Relaxed structures: CsPbCl3

Biaxial strain was applied to CsPbCl3 in the (0001) plane. Positive strain is tensile. Indices refer to the conventional cell of the ordered crystal (R3m). On the cubic axes of the simpler crystal in which Pb and Cs aren't told apart, (0001) is of the type {111}. The atoms and the rest of the lattice relaxed, so that the only stress is the imposed one.

CsPbCl3 (R3m), -1% biaxial strain in the (0001) plane, relaxed in PBEsol (VASP):
{"group": "R3m", "cell": {"a": 7.858, "c": 9.933}, "sites": [["Cl", "9b", 0.0075, 0.5037, 0.9873], ["Cs", "3a", 0, 0, 0.0247], ["Pb", "3a", 0, 0, 0.4953]]}

CsPbCl3 (R3m), -0.5% biaxial strain in the (0001) plane, relaxed in PBEsol (VASP):
{"group": "R3m", "cell": {"a": 7.898, "c": 9.801}, "sites": [["Cl", "9b", 0.0024, 0.5012, 0.9939], ["Cs", "3a", 0, 0, 0.0037], ["Pb", "3a", 0, 0, 0.4965]]}

CsPbCl3 (R3m), +0.5% biaxial strain in the (0001) plane, relaxed in PBEsol (VASP):
{"group": "R3m", "cell": {"a": 7.977, "c": 9.654}, "sites": [["Cl", "9b", 0.1677, 0.3355, 0.339], ["Cs", "3a", 0, 0, 0.9978], ["Pb", "3a", 0, 0, 0.5034]]}

CsPbCl3 (R3m), +1% biaxial strain in the (0001) plane, relaxed in PBEsol (VASP):
{"group": "R3m", "cell": {"a": 8.017, "c": 9.579}, "sites": [["Cl", "9b", 0.168, 0.3361, 0.3394], ["Cs", "3a", 0, 0, 0.9965], ["Pb", "3a", 0, 0, 0.5034]]}

CsPbCl3 (R3m), +1% biaxial strain in the (0001) plane, other dimensions held, relaxed in PBEsol (VASP):
{"group": "R3m", "cell": {"a": 8.017, "c": 9.724}, "sites": [["Cl", "9b", 0.1676, 0.3351, 0.3387], ["Cs", "3a", 0, 0, 0.9985], ["Pb", "3a", 0, 0, 0.5035]]}
